Relaxed structures: LaVO3

One point defect at a time was put into LaVO3: V vacancy; La-on-V antisite; V-on-La antisite. The perfect cell has 30 atoms. Its lattice was held, and the atoms relaxed.

LaVO3 (R-3c), spin-polarized, not the ground state, relaxed in r2SCAN:
{"group": "R-3c", "cell": {"a": 5.564, "c": 13.399}, "sites": [["La", "6a", 0, 0, 0.25], ["O", "18e", 0, 0.4343, 0.25], ["V", "6b", 0, 0, 0]]}

A neutral V vacancy in LaVO3 (R-3c), 30-atom cell, spin-polarized, not the ground state, relaxed in r2SCAN:
{"group": "P-3", "cell": {"a": 5.564, "c": 13.399}, "sites": [["La", "2c", 0, 0, 0.2296], ["La", "2d", "1/3", "2/3", 0.0705], ["La", "2d", "1/3", "2/3", 0.5856], ["O", "6g", 0.0024, 0.4383, 0.7459], ["O", "6g", 0.1045, 0.7486, 0.9079], ["O", "6g", 0.1097, 0.3372, 0.42], ["V", "1b", 0, 0, 0.5], ["V", "2d", "1/3", "2/3", 0.3346], ["V", "2d", "1/3", "2/3", 0.8333]]}

A neutral V vacancy in LaVO3 (R-3c), 30-atom cell, spin-polarized, not the ground state, relaxed in PBEsol:
{"group": "P-3", "cell": {"a": 5.531, "c": 13.216}, "sites": [["La", "2c", 0, 0, 0.226], ["La", "2d", "1/3", "2/3", 0.069], ["La", "2d", "1/3", "2/3", 0.5835], ["O", "6g", 0.0027, 0.5622, 0.7443], ["O", "6g", 0.1053, 0.3557, 0.9089], ["O", "6g", 0.1101, 0.7725, 0.42], ["V", "1b", 0, 0, 0.5], ["V", "2d", "1/3", "2/3", 0.3336], ["V", "2d", "1/3", "2/3", 0.8308]]}

A neutral La-on-V antisite in LaVO3 (R-3c), 30-atom cell, spin-polarized, not the ground state, relaxed in r2SCAN:
{"group": "P-3", "cell": {"a": 5.564, "c": 13.399}, "sites": [["La", "1a", 0, 0, 0], ["La", "2c", 0, 0, 0.2655], ["La", "2d", "1/3", "2/3", 0.1091], ["La", "2d", "1/3", "2/3", 0.5785], ["O", "6g", 0.0014, 0.5724, 0.2618], ["O", "6g", 0.0907, 0.7357, 0.8964], ["O", "6g", 0.0969, 0.3334, 0.4206], ["V", "1b", 0, 0, 0.5], ["V", "2d", "1/3", "2/3", 0.3416], ["V", "2d", "1/3", "2/3", 0.8166]]}

A neutral La-on-V antisite in LaVO3 (R-3c), 30-atom cell, spin-polarized, not the ground state, relaxed in PBEsol:
{"group": "P-3", "cell": {"a": 5.531, "c": 13.216}, "sites": [["La", "1a", 0, 0, 0], ["La", "2c", 0, 0, 0.2651], ["La", "2d", "1/3", "2/3", 0.1086], ["La", "2d", "1/3", "2/3", 0.5785], ["O", "6g", 0.0024, 0.4297, 0.2626], ["O", "6g", 0.0928, 0.3559, 0.8963], ["O", "6g", 0.0978, 0.764, 0.4208], ["V", "1b", 0, 0, 0.5], ["V", "2d", "1/3", "2/3", 0.3417], ["V", "2d", "1/3", "2/3", 0.816]]}

A neutral V-on-La antisite in LaVO3 (R-3c), 30-atom cell, spin-polarized, not the ground state, relaxed in r2SCAN:
30
Lattice="2.7821 4.8187 0 5.5641 0 0 0 0 -13.3989" pbc="T T T"
La 2.776 1.606 -12.153
O 5.94 1.57 -12.193
O 3.944 3.703 -12.193
O 6.789 4.365 -12.193
V 5.558 3.212 -11.048
V 5.558 0 -10.777
O 2.096 0.056 -10.056
O 4.458 1.793 -10.056
O 1.773 2.969 -10.056
V 2.776 1.606 -8.931
La 5.558 3.212 -7.914
O 3.899 0.492 -7.702
O 1.249 1.191 -7.702
O 3.179 3.136 -7.702
V 5.558 0 -6.773
La 2.776 1.606 -5.652
O 5.225 1.583 -5.544
O 7.135 3.739 -5.544
O 4.313 4.315 -5.544
V 5.558 3.212 -4.475
La 5.558 0 -3.443
O 6.772 2.116 -3.331
O 4.001 2.709 -3.331
O 5.9 4.812 -3.331
V 2.776 1.606 -2.224
O 1.577 0.477 -1.092
O 4.353 1.133 -1.092
O 2.397 3.209 -1.092
La 5.558 3.212 -1.144
V 5.558 0 -0.011

A neutral V-on-La antisite in LaVO3 (R-3c), 30-atom cell, spin-polarized, not the ground state, relaxed in PBEsol:
30
Lattice="2.7654 4.7899 0 5.5309 0 0 0 0 -13.216" pbc="T T T"
La 2.759 1.597 -11.99
O 5.901 1.551 -12.023
O 3.915 3.688 -12.023
O 6.758 4.34 -12.023
V 5.524 3.193 -10.893
V 5.524 0 -10.618
O 2.055 0.057 -9.925
O 4.445 1.757 -9.925
O 1.778 2.976 -9.925
V 2.759 1.597 -8.816
La 5.524 3.193 -7.796
O 3.872 0.491 -7.601
O 1.245 1.186 -7.601
O 3.16 3.113 -7.601
V 5.524 0 -6.688
La 2.759 1.597 -5.571
O 5.189 1.572 -5.471
O 7.096 3.713 -5.471
O 4.288 4.294 -5.471
V 5.524 3.193 -4.419
La 5.524 0 -3.393
O 6.724 2.11 -3.269
O 3.987 2.696 -3.269
O 5.863 4.773 -3.269
V 2.759 1.597 -2.187
La 5.524 3.193 -1.151
O 1.556 0.482 -1.08
O 4.325 1.112 -1.08
O 2.396 3.195 -1.08
V 5.524 0 -0.022
